Relaxed structures: Mg2LaPt2

Films of Mg2LaPt2 with (100) faces were cut to different thicknesses. Each has the bulk's composition, and bare surfaces. Indices refer to the conventional cell of the ordered crystal (I4/mmm). The in-plane lattice was held at the bulk's, and all atoms relaxed.

The (100) surface of Mg2LaPt2 (I4/mmm), 4.1 Å film, relaxed in r2SCAN:
10
Lattice="4.1217 0 0 0 12.442 0 0 0 15.0374" pbc="T T F"
Mg 0 2.989 6.411
Mg 0 9.453 6.411
Pt 2.061 1.372 6.783
La 2.061 6.221 6.782
Pt 2.061 11.07 6.783
La 0 0 8.255
Pt 0 4.849 8.254
Pt 0 7.593 8.254
Mg 2.061 3.232 8.626
Mg 2.061 9.21 8.626

The (100) surface of Mg2LaPt2 (I4/mmm), 4.1 Å film, relaxed in PBEsol:
10
Lattice="4.0786 0 0 0 12.4431 0 0 0 15.0374" pbc="T T F"
Mg 0 3.007 6.402
Mg 0 9.436 6.402
Pt 2.039 1.359 6.77
La 2.039 6.222 6.814
Pt 2.039 11.084 6.77
La 0 0 8.223
Pt 0 4.863 8.267
Pt 0 7.581 8.267
Mg 2.039 3.214 8.635
Mg 2.039 9.229 8.635

The (100) surface of Mg2LaPt2 (I4/mmm), 6.1 Å film, relaxed in r2SCAN:
15
Lattice="4.1217 0 0 0 12.442 0 0 0 17.0747" pbc="T T F"
Mg 0 2.984 6.385
Mg 0 9.458 6.385
Pt 2.061 1.32 6.568
Pt 2.061 11.123 6.568
La 2.061 6.221 6.782
La 0 0 8.537
Mg 2.061 3.021 8.537
Pt 0 4.777 8.537
Pt 0 7.665 8.537
Mg 2.061 9.421 8.537
La 2.061 6.221 10.293
Pt 2.061 1.32 10.507
Pt 2.061 11.123 10.507
Mg 0 2.984 10.69
Mg 0 9.458 10.69

The (100) surface of Mg2LaPt2 (I4/mmm), 6.1 Å film, relaxed in PBEsol:
15
Lattice="4.0786 0 0 0 12.4431 0 0 0 17.0747" pbc="T T F"
Mg 0 2.989 6.379
Mg 0 9.454 6.379
Pt 2.039 1.307 6.594
Pt 2.039 11.137 6.594
La 2.039 6.222 6.799
La 0 0 8.537
Mg 2.039 3.027 8.537
Pt 0 4.802 8.537
Pt 0 7.641 8.537
Mg 2.039 9.416 8.537
La 2.039 6.222 10.275
Pt 2.039 1.307 10.481
Pt 2.039 11.137 10.481
Mg 0 2.989 10.695
Mg 0 9.454 10.695

The (100) surface of Mg2LaPt2 (I4/mmm), 8.1 Å film, relaxed in r2SCAN:
20
Lattice="4.1217 0 0 0 12.442 0 0 0 19.1121" pbc="T T F"
Mg 0 2.977 6.348
Mg 0 9.465 6.348
Pt 2.061 1.317 6.55
Pt 2.061 11.125 6.55
La 2.061 6.221 6.843
La 0 0 8.408
Pt 0 4.794 8.407
Pt 0 7.648 8.407
Mg 2.061 3.047 8.491
Mg 2.061 9.395 8.491
Mg 0 3.174 10.621
Mg 0 9.268 10.621
Pt 2.061 1.427 10.705
La 2.061 6.221 10.704
Pt 2.061 11.015 10.705
La 0 0 12.27
Pt 0 4.904 12.562
Pt 0 7.538 12.562
Mg 2.061 3.244 12.764
Mg 2.061 9.198 12.764

The (100) surface of Mg2LaPt2 (I4/mmm), 8.1 Å film, relaxed in PBEsol:
20
Lattice="4.0786 0 0 0 12.4431 0 0 0 19.1121" pbc="T T F"
Mg 0 2.99 6.36
Mg 0 9.453 6.36
Pt 2.039 1.306 6.582
Pt 2.039 11.137 6.582
La 2.039 6.222 6.873
La 0 0 8.405
Pt 0 4.823 8.431
Pt 0 7.62 8.431
Mg 2.039 3.053 8.501
Mg 2.039 9.39 8.501
Mg 0 3.168 10.611
Mg 0 9.275 10.611
Pt 2.039 1.399 10.681
La 2.039 6.222 10.707
Pt 2.039 11.044 10.681
La 0 0 12.239
Pt 0 4.916 12.531
Pt 0 7.528 12.531
Mg 2.039 3.231 12.752
Mg 2.039 9.212 12.752

The (100) surface of Mg2LaPt2 (I4/mmm), 10.2 Å film, relaxed in r2SCAN:
25
Lattice="4.1217 0 0 0 12.442 0 0 0 21.1495" pbc="T T F"
Mg 0 2.963 6.335
Mg 0 9.479 6.335
Pt 2.061 1.311 6.571
Pt 2.061 11.131 6.571
La 2.061 6.221 6.786
Pt 0 4.8 8.383
Pt 0 7.642 8.383
La 0 0 8.476
Mg 2.061 3.071 8.468
Mg 2.061 9.371 8.468
Pt 2.061 1.378 10.575
Mg 0 3.153 10.575
La 2.061 6.221 10.575
Mg 0 9.289 10.575
Pt 2.061 11.064 10.575
La 0 0 12.673
Mg 2.061 3.071 12.682
Mg 2.061 9.371 12.682
Pt 0 4.8 12.766
Pt 0 7.642 12.766
La 2.061 6.221 14.363
Pt 2.061 1.311 14.579
Pt 2.061 11.131 14.579
Mg 0 2.963 14.814
Mg 0 9.479 14.814

The (100) surface of Mg2LaPt2 (I4/mmm), 10.2 Å film, relaxed in PBEsol:
25
Lattice="4.0786 0 0 0 12.4431 0 0 0 21.1495" pbc="T T F"
Mg 0 2.975 6.355
Mg 0 9.468 6.355
Pt 2.039 1.3 6.612
Pt 2.039 11.143 6.612
La 2.039 6.222 6.828
Pt 0 4.824 8.411
Pt 0 7.619 8.411
La 0 0 8.488
Mg 2.039 3.071 8.49
Mg 2.039 9.372 8.49
Pt 2.039 1.355 10.575
Mg 0 3.147 10.575
La 2.039 6.222 10.575
Mg 0 9.296 10.575
Pt 2.039 11.088 10.575
La 0 0 12.661
Mg 2.039 3.071 12.66
Pt 0 4.824 12.738
Pt 0 7.619 12.738
Mg 2.039 9.372 12.66
La 2.039 6.222 14.321
Pt 2.039 1.3 14.538
Pt 2.039 11.143 14.538
Mg 0 2.975 14.795
Mg 0 9.468 14.795
